Trigonal Ba8S7O from first principles

This crystal was modelled from BaO (P63/mmc) by replacing 87.5% of the O by S in an ordered pattern.

How was it computed?
VASP relaxed the cell in HSE06, with PBE PAW potentials (O, S, Ba_sv_GW), a 520 eV cutoff, Gaussian smearing of 0.02 eV, 25% exact exchange screened at 0.2 1/Å, and energies, forces and stresses corrected to twice the k-points along each axis by r2SCAN's change. A copy was also relaxed with r2SCAN (VASP) and the machine-learned potential SevenNet-l3i5.

Computing times, on virtual CPUs of a shared Intel Xeon server
Method | k-points | One run
HSE06 (VASP) | 2×2×2 | 8.3 min on 16 CPUs
r2SCAN (VASP) | 4×4×4 | 4.7 min on 16 CPUs
HSEsol (VASP) | 2×2×2 | 3.7 min on 16 CPUs
SevenNet-l3i5 | n/a | under 1 s on 1 CPU
One run is the wall time to compute the 16-atom cell from scratch, at fixed geometry with those k-points, plus any analysis of its bands, orbitals and charges, which differs between methods. Semilocal runs correct the energies, forces and stresses of HSE06 (VASP) for a coarse k-mesh, and a single run's time leaves them out.

The formation energy's elemental references include the S8 molecule. The HSE06 k-mesh is coarse, which can put its gap about 0.1 eV off.

Where are the atoms?
{"space_group": "P-3m1 (No. 164)", "abc_angstrom": [8.653, 8.653, 7.609], "angles": [90, 90, 120], "sites": [["S", "3e", 0, 0.5, 0], ["S", "1a", 0, 0, 0], ["S", "3f", 0, 0.5, 0.5], ["O", "1b", 0, 0, 0.5], ["Ba", "2d", 0.6667, 0.3333, 0.2382], ["Ba", "6i", 0.1595, 0.319, 0.2637]]}

What does the calculation predict?
Method | Band gap (eV) | Formation energy (eV/atom) | Volume per atom (Å³) | Bulk modulus (GPa)
HSE06 | 2.76 | −2.221 | 30.84 | n/a
r2SCAN | 2.18 | −2.363 | 31.09 | n/a
SevenNet-l3i5 | n/a | −2.053 | 31.85 | 43

In HSE06 the gap is direct in this ordered cell; the valence edge is mainly S p; the conduction edge is mainly Ba d.

What is known of its stability?
At 0 K, SevenNet-l3i5 finds it unstable, with imaginary vibration at the zone centre (down to 99i cm⁻¹). Its HSE06 energy of mixing from BaO and BaS in the P63/mmc structure is +57 meV/atom.